Relaxed structures: Hf4S5Se2Te

In Hf4S5Se2Te, one S atom in 20 (site 2 of 5) was replaced by O, As or Br. All runs used one cell of 48 atoms, in which the atoms and the lattice relaxed.

Hf4S5Se2Te (Cm), relaxed in r2SCAN+D3(BJ):
{"group": "Cm", "cell": {"a": 25.23, "b": 3.697, "c": 6.405, "beta": 103.83}, "sites": [["Hf", "2a", 0.0093, 0, 0.0126], ["Hf", "2a", 0.0094, 0.5, 0.5199], ["Hf", "2a", 0.2444, 0, 0.2349], ["Hf", "2a", 0.2447, 0.5, 0.7397], ["S", "2a", 0.0644, 0, 0.3992], ["S", "2a", 0.0652, 0.5, 0.9044], ["S", "2a", 0.1875, 0, 0.8484], ["S", "2a", 0.1879, 0.5, 0.3525], ["S", "2a", 0.302, 0.5, 0.1258], ["Se", "2a", 0.3101, 0, 0.6311], ["Se", "2a", 0.4436, 0.5, 0.6199], ["Te", "2a", 0.4316, 0, 0.1116]]}

Hf4S5Se2Te (Cm), relaxed in rVV10:
{"group": "Cm", "cell": {"a": 25.186, "b": 3.731, "c": 6.472, "beta": 104.01}, "sites": [["Hf", "2a", 0.2556, 0, 0.2604], ["Hf", "2a", 0.2559, 0.5, 0.7652], ["Hf", "2a", 0.4901, 0, 0.4796], ["Hf", "2a", 0.4902, 0.5, 0.9874], ["S", "2a", 0.1972, 0, 0.8733], ["S", "2a", 0.3132, 0, 0.6483], ["S", "2a", 0.3137, 0.5, 0.1527], ["S", "2a", 0.4336, 0, 0.0945], ["S", "2a", 0.4345, 0.5, 0.6001], ["Se", "2a", 0.0577, 0, 0.3814], ["Se", "2a", 0.1884, 0.5, 0.3677], ["Te", "2a", 0.0699, 0.5, 0.8894]]}

O substituting for S (site 2 of 5) in Hf4S5Se2Te (Cm), 1 in 20, relaxed in r2SCAN+D3(BJ):
48
Lattice="-1.6554 -7.3585 6.1593 1.6543 -7.3584 -6.1594 11.0629 1.8404 6.0775" pbc="T T T"
Hf 1.061 -9.084 -2.997
Hf 1.061 -5.633 -2.997
S 5.549 -7.357 -2.944
O 1.439 -7.359 -1.841
S 2.098 -10.989 -1.668
S 2.099 -3.729 -1.668
Hf 6.653 -5.517 -1.582
Hf 0.274 -7.359 -0.083
Se 7.926 -7.359 -0.12
Se 7.919 -3.677 -0.118
Hf 0.243 -11.064 0.069
S 4.74 -9.189 0.104
S 4.743 -5.525 0.106
Hf 0.244 -3.654 0.069
S 1.321 -9.175 1.337
S 1.321 -5.543 1.338
S 1.287 -12.902 1.448
S 1.288 -1.816 1.448
Hf 5.796 -11.037 1.519
Hf 5.815 -7.358 1.523
Se 10.823 -5.518 1.531
Hf 5.803 -3.678 1.519
S 6.902 -9.202 2.894
S 6.907 -5.516 2.897
S 6.899 -1.836 2.892
Hf -0.543 -9.207 3.059
Hf -0.543 -5.511 3.059
S 3.898 -11.037 3.21
S 3.905 -7.357 3.205
S 3.902 -3.68 3.208
Te 9.774 -11.044 4.549
S 0.466 -7.359 4.488
Te 9.775 0.008 4.549
Hf 4.99 -9.196 4.576
Te 9.697 -7.4 4.587
Hf 4.992 -5.518 4.577
Te 9.697 -3.637 4.587
Hf 4.996 -1.841 4.576
Se 6.257 -7.358 6.045
Se 6.259 -3.679 6.046
Hf -1.398 -7.359 6.201
S 3.083 -9.2 6.266
S 3.081 -5.517 6.265
Hf 4.14 -7.357 7.678
Se 9.249 -5.518 7.714
Se 9.223 -9.235 7.77
Se 9.224 -1.801 7.77
S 5.245 -5.519 9.05

O substituting for S (site 2 of 5) in Hf4S5Se2Te (Cm), 1 in 20, relaxed in rVV10:
48
Lattice="-1.6759 -7.4279 6.2236 1.6752 -7.4279 -6.2238 11.0265 1.8576 6.0941" pbc="T T T"
Hf 1.087 -9.171 -3.03
S 5.521 -7.427 -2.997
Hf 1.087 -5.685 -3.03
O 1.469 -7.428 -1.86
S 2.129 -11.094 -1.687
S 2.13 -3.763 -1.687
Hf 6.641 -5.569 -1.62
Hf 0.289 -7.428 -0.081
Se 7.947 -7.43 -0.134
Se 7.942 -3.712 -0.131
Hf 0.257 -11.169 0.07
S 4.704 -9.275 0.082
S 4.708 -5.578 0.083
Hf 0.258 -3.687 0.07
S 1.345 -9.262 1.352
S 1.345 -5.595 1.352
S 1.311 -13.023 1.461
Hf 5.775 -11.141 1.515
Hf 5.792 -7.428 1.518
Se 10.778 -5.571 1.491
Hf 5.781 -3.714 1.515
S 1.311 -1.833 1.461
S 6.898 -9.289 2.906
S 6.904 -5.568 2.908
S 6.894 -1.853 2.904
Hf -0.539 -9.294 3.088
Hf -0.539 -5.562 3.088
S 3.852 -11.141 3.222
S 3.859 -7.426 3.218
S 3.856 -3.716 3.219
Te 9.713 -11.149 4.538
S 0.475 -7.428 4.535
Te 9.714 0.007 4.537
Hf 4.96 -9.283 4.603
Te 9.639 -7.47 4.574
Hf 4.962 -5.571 4.605
Te 9.639 -3.671 4.574
Hf 4.963 -1.859 4.603
Se 6.259 -7.428 6.098
Se 6.261 -3.713 6.097
S 3.029 -9.287 6.308
Hf -1.407 -7.428 6.265
S 3.028 -5.569 6.307
Hf 4.097 -7.427 7.739
Se 9.181 -5.571 7.736
Se 9.155 -9.32 7.793
Se 9.156 -1.821 7.793
S 5.22 -5.571 9.128

As substituting for S (site 2 of 5) in Hf4S5Se2Te (Cm), 1 in 20, relaxed in r2SCAN+D3(BJ):
48
Lattice="-1.6556 -7.365 6.1868 1.6554 -7.3648 -6.1866 11.1129 1.8413 6.1164" pbc="T T T"
Hf 1.099 -9.181 -3.07
Hf 1.099 -5.549 -3.07
S 5.581 -7.365 -2.957
S 2.067 -11.074 -1.673
S 2.067 -3.656 -1.673
As 2.266 -7.365 -1.623
Hf 6.668 -5.523 -1.589
Se 7.933 -7.364 -0.119
Se 7.929 -3.679 -0.121
Hf 0.28 -7.365 0.037
Hf 0.228 -11.051 0.058
S 4.767 -9.205 0.112
S 4.767 -5.524 0.112
Hf 0.228 -3.679 0.058
S 1.295 -12.891 1.371
S 1.283 -9.227 1.409
S 1.283 -5.504 1.409
S 1.295 -1.839 1.371
Hf 5.817 -11.046 1.526
Hf 5.823 -7.364 1.53
Hf 5.816 -3.683 1.527
Se 10.885 -5.524 1.591
S 6.913 -9.207 2.909
S 6.913 -5.522 2.909
S 6.917 -1.842 2.903
Hf -0.61 -9.21 3.07
Hf -0.61 -5.52 3.07
S 3.918 -11.05 3.227
S 3.917 -7.364 3.223
S 3.919 -3.679 3.228
S 0.402 -7.365 4.495
Te 9.747 -11.043 4.597
Hf 5.002 -9.206 4.596
Te 9.766 -7.359 4.59
Hf 5.003 -5.523 4.596
Te 9.766 -3.688 4.59
Hf 5.014 -1.841 4.598
Te 9.747 -0.004 4.597
Se 6.271 -7.366 6.064
Se 6.274 -3.686 6.066
Hf -1.426 -7.365 6.239
S 3.102 -9.206 6.298
S 3.103 -5.524 6.298
Hf 4.162 -7.365 7.715
Se 9.218 -9.212 7.781
Se 9.218 -5.524 7.772
Se 9.218 -1.835 7.78
S 5.261 -5.522 9.09

As substituting for S (site 2 of 5) in Hf4S5Se2Te (Cm), 1 in 20, relaxed in rVV10:
48
Lattice="-1.6785 -7.4462 6.2488 1.6785 -7.4462 -6.2488 11.0809 1.8615 6.128" pbc="T T T"
Hf 1.118 -9.283 -3.104
Hf 1.118 -5.61 -3.104
S 5.567 -7.446 -3.004
S 2.096 -11.195 -1.694
S 2.096 -3.698 -1.694
As 2.311 -7.446 -1.639
Hf 6.669 -5.583 -1.625
Se 7.963 -7.445 -0.131
Se 7.955 -3.717 -0.134
Hf 0.287 -7.446 0.031
Hf 0.237 -11.173 0.054
S 4.743 -9.305 0.09
S 4.743 -5.587 0.09
Hf 0.237 -3.719 0.054
S 1.314 -13.032 1.384
S 1.302 -9.327 1.42
S 1.302 -5.565 1.42
S 1.314 -1.86 1.384
Hf 5.798 -11.168 1.521
Hf 5.812 -7.446 1.527
Se 10.839 -5.585 1.545
Hf 5.797 -3.724 1.522
S 6.911 -9.31 2.921
S 6.912 -5.582 2.921
S 6.916 -1.863 2.912
Hf -0.611 -9.311 3.096
Hf -0.612 -5.582 3.096
S 3.878 -11.174 3.239
S 3.877 -7.446 3.233
S 3.878 -3.718 3.24
S 0.409 -7.446 4.537
Te 9.694 -11.166 4.584
Hf 4.971 -9.308 4.62
Te 9.711 -7.441 4.575
Hf 4.973 -5.585 4.621
Te 9.711 -3.729 4.574
Hf 4.992 -1.862 4.624
Te 9.694 -0.004 4.584
Se 6.272 -7.447 6.111
Se 6.278 -3.729 6.115
S 3.049 -9.308 6.338
Hf -1.438 -7.446 6.299
S 3.05 -5.585 6.338
Se 9.15 -9.313 7.797
Hf 4.12 -7.446 7.771
Se 9.149 -5.585 7.79
Se 9.15 -1.857 7.797
S 5.238 -5.583 9.16

Br substituting for S (site 2 of 5) in Hf4S5Se2Te (Cm), 1 in 20, relaxed in r2SCAN+D3(BJ):
48
Lattice="-1.6578 -7.4011 6.1822 1.6577 -7.4009 -6.1821 11.08 1.8503 6.0993" pbc="T T T"
Hf 0.978 -9.366 -3.197
Hf 0.979 -5.436 -3.197
S 5.586 -7.401 -2.963
S 2.086 -11.085 -1.698
S 2.086 -3.717 -1.698
Br 2.261 -7.401 -1.64
Hf 6.674 -5.549 -1.593
Se 7.935 -7.401 -0.126
Se 7.932 -3.698 -0.127
Hf 0.225 -11.075 0.014
Hf 0.225 -3.727 0.014
S 4.773 -9.254 0.113
Hf 0.09 -7.401 0.146
S 4.772 -5.549 0.112
S 1.262 -12.93 1.396
S 1.265 -9.23 1.394
S 1.265 -5.572 1.394
S 1.262 -1.872 1.396
Hf 5.825 -11.105 1.526
Hf 5.829 -7.401 1.529
Hf 5.823 -3.697 1.525
Se 10.849 -5.551 1.61
S 6.917 -9.253 2.902
S 6.914 -5.549 2.901
S 6.92 -1.849 2.898
Hf -0.593 -9.24 3.13
Hf -0.594 -5.562 3.13
S 3.92 -11.105 3.22
S 3.918 -7.402 3.215
S 3.919 -3.696 3.219
S 0.44 -7.401 4.524
Te 9.745 -11.104 4.592
Hf 5.002 -9.252 4.586
Te 9.744 -7.388 4.581
Hf 5 -5.55 4.584
Te 9.744 -3.714 4.581
Hf 5.015 -1.852 4.588
Te 9.745 0.002 4.592
Se 6.271 -7.4 6.049
Se 6.274 -3.705 6.053
Hf -1.443 -7.401 6.236
S 3.106 -9.251 6.293
S 3.106 -5.55 6.294
Se 9.159 -9.203 7.74
Hf 4.167 -7.401 7.701
Se 9.159 -1.898 7.74
Se 9.141 -5.551 7.811
S 5.262 -5.552 9.08

Br substituting for S (site 2 of 5) in Hf4S5Se2Te (Cm), 1 in 20, relaxed in rVV10:
48
Lattice="-1.6795 -7.4811 6.2484 1.6795 -7.4811 -6.2484 11.0384 1.8703 6.1146" pbc="T T T"
Hf 0.995 -9.472 -3.241
Hf 0.995 -5.49 -3.241
S 5.563 -7.481 -3.019
S 2.119 -11.204 -1.717
Br 2.294 -7.481 -1.658
S 2.119 -3.758 -1.717
Hf 6.663 -5.608 -1.634
Se 7.955 -7.481 -0.143
Se 7.951 -3.737 -0.144
Hf 0.239 -11.191 0.01
Hf 0.24 -3.771 0.01
S 4.741 -9.355 0.09
S 4.74 -5.608 0.089
Hf 0.089 -7.481 0.153
S 1.283 -13.07 1.409
S 1.286 -9.329 1.408
S 1.286 -5.633 1.408
S 1.283 -1.893 1.409
Hf 5.802 -11.225 1.521
Hf 5.807 -7.481 1.523
Hf 5.801 -3.737 1.52
Se 10.795 -5.611 1.568
S 6.91 -9.353 2.912
S 6.906 -5.609 2.911
S 6.913 -1.87 2.908
S 3.874 -11.225 3.231
Hf -0.588 -9.34 3.168
S 3.871 -7.482 3.226
Hf -0.588 -5.622 3.168
S 3.872 -3.736 3.23
Te 9.685 -11.223 4.582
Hf 4.967 -9.352 4.611
S 0.452 -7.481 4.575
Te 9.681 -7.468 4.573
Hf 4.964 -5.611 4.609
Te 9.681 -3.754 4.573
Hf 4.981 -1.872 4.614
Te 9.685 0.002 4.582
Se 6.268 -7.48 6.097
Se 6.27 -3.745 6.101
S 3.05 -9.351 6.335
Hf -1.452 -7.481 6.303
S 3.05 -5.61 6.336
Se 9.085 -9.299 7.764
Hf 4.123 -7.481 7.761
Se 9.064 -5.611 7.843
Se 9.085 -1.922 7.764
S 5.234 -5.612 9.155
